Relaxed structures: MgSiO3

The amount of Sb in MgSiO3 was varied, by putting it in place of one Mg atom in cells of 30 and 20 atoms. In each cell the atoms and the lattice relaxed.

Sb substituting for Mg in MgSiO3 (C2/m), 16.7% Sb, spin-polarized, relaxed in PBEsol (VASP):
30
Lattice="-1.6876 0 5.8126 -6.2166 -4.2466 0.2504 6.2166 -4.2466 -0.2504" pbc="T T T"
O 1.817 -5.697 0.748
O 1.98 -2.831 0.715
Mg 4.764 -4.317 1.034
O -4.4 -4.212 0.998
Sb -1.653 -2.831 1.248
Mg -1.453 -5.591 1.285
O -0.077 -4.212 1.462
O -0.077 -1.45 1.462
O -0.284 -7.078 1.636
Si 1.36 -7.078 1.779
Si 1.543 -4.235 1.802
Si 1.543 -1.427 1.802
O 3.214 -4.267 2.444
O -3.003 -5.641 2.694
O -3.279 -2.831 2.83
O 1.396 -2.831 3.126
O 1.289 -5.542 3.178
O -4.928 -4.367 3.428
Si -3.161 -4.278 4.003
Si -3.161 -1.384 4.003
Si -3.104 -7.078 4.076
O -1.481 -4.214 4.156
O -1.481 -1.448 4.156
O -1.452 -7.078 4.253
Mg -0.208 -2.831 4.54
Mg -0.257 -5.638 4.562
Mg -6.474 -4.271 4.812
O 2.738 -4.238 4.845
O -3.543 -2.831 5.015
O -3.479 -5.671 5.095

Sb substituting for Mg in MgSiO3 (C2/m), 25% Sb, spin-polarized, relaxed in PBEsol (VASP):
20
Lattice="-6.3518 -1.3655 0.3536 -0.0367 5.6308 0.0442 1.8392 -0.059 -5.9217" pbc="T T T"
O -2.739 1.395 -4.798
O -2.748 4.239 -4.779
Sb 0.106 -0.085 -4.664
Mg 0.274 2.743 -4.576
O -4.724 2.794 -3.99
O -4.734 -0.02 -3.885
Si -3.085 -0.012 -3.738
Si -3.082 2.808 -3.697
O -1.359 2.805 -3.114
O -1.481 0.011 -3.01
O -3.225 1.452 -2.344
O -3.228 4.156 -2.335
Si -1.41 1.433 -1.802
Si -1.424 4.183 -1.787
O 0.273 1.408 -1.667
O 0.261 4.237 -1.697
Mg -4.865 1.466 -0.928
Mg -4.867 4.272 -0.919
O -1.711 -0.024 -0.799
O -1.726 2.805 -0.708
